Computed properties of CaBi2HfO6 (P-6m2)

This crystal was modelled from CaLa2HfO6 (P-6m2; itself made from YScO3 by substitution) by replacing La by Bi.

We optimised the atoms and lattice with plane-wave r2SCAN in VASP, keeping the symmetry. We then ran the hybrid HSE06 (VASP) on the result.

Computing times, on virtual CPUs of a shared Intel Xeon server
Method | k-points | One run
r2SCAN (VASP) | 8×8×2 | 3.9 min on 1 CPU
mBEEF (VASP) | 8×8×2 | 5.4 min on 1 CPU
B3PW91 (VASP) | 4×4×1 | 2.9 min on 4 CPUs
HSE06 (VASP) | 4×4×1 | 3.2 min on 4 CPUs
One run is the wall time to compute the 10-atom cell from scratch, at fixed geometry with those k-points, plus any analysis of its bands, orbitals and charges, which differs between methods.

A machine-learned potential finds that this structure, once disturbed, distorts and gains at least 165 meV per atom. Spin-orbit coupling is left out of the properties listed below, though the crystal holds Bi. Optical values are for the mean permittivity over polarisations, from direct transitions, broadened by 0.1 eV or more, and lack excitons, local fields and phonons. They have a k-mesh of their own (14×14×4), which can leave them a few per cent off. For HSE06 they come from the transitions of r2SCAN, all moved by the difference between the direct gaps, which can jump by a few tenths of an eV where that gap changes its k-point or its bands. The onset of absorption is not the band gap. In tests on known crystals, it was typically 23% too low in PBEsol and 8% too low in r2SCAN, but 9% too high with the hybrid HSE06.

data_CaBi2HfO6
_symmetry_space_group_name_H-M 'P-6m2'
_symmetry_Int_Tables_number 187
_cell_length_a 3.769
_cell_length_b 3.769
_cell_length_c 12.723
_cell_angle_alpha 90
_cell_angle_beta 90
_cell_angle_gamma 120
loop_
_atom_site_label
_atom_site_fract_x
_atom_site_fract_y
_atom_site_fract_z
O1 0.6667 0.3333 0.3185
O2 0 0 0.5
O3 0 0 0
O4 0.3333 0.6667 0.1545
Ca1 0.6667 0.3333 0.5
Bi1 0 0 0.2653
Hf1 0.3333 0.6667 0

Band gap (eV): r2SCAN gives 0.98, HSE06 gives 1.70
Formation energy (eV/atom): r2SCAN gives −2.207
Volume per atom (Å³): r2SCAN gives 15.65
Onset of strong absorption (10 per μm), in eV: r2SCAN gives 3.16, HSE06 gives 3.76

In r2SCAN the gap is direct; the valence edge is mainly O p and Bi s; the conduction edge is mainly Hf d. In GPAW, PBEsol gives a band gap of 0.49 eV (while in VASP it gives 0.58 eV). LDA in the program GPAW disagrees on the band gap, giving 0.34 eV. The hybrid B3PW91 in the program VASP disagrees on the band gap, giving 2.23 eV. mBJ in the program VASP has no result, as it failed a test of convergence.

At 0 K, the machine-learned potential SevenNet-l3i5 finds it unstable, with imaginary vibration at the zone centre (down to 155i cm⁻¹).